Relaxed structures: SrPtZnGa

In SrPtZnGa, every Sr atom was replaced by Ca, Ba or La. Each began in the structure of SrPtZnGa, and the atoms and the lattice relaxed within its symmetry.

CaPtZnGa (R3m), held on the lattice of SrPtZnGa, relaxed in PBEsol (GPAW):
{"group": "R3m", "cell": {"a": 4.379, "c": 16.078}, "sites": [["Ca", "3a", 0, 0, 0.9922], ["Ga", "3a", 0, 0, 0.5259], ["Pt", "3a", 0, 0, 0.182], ["Zn", "3a", 0, 0, 0.7999]]}
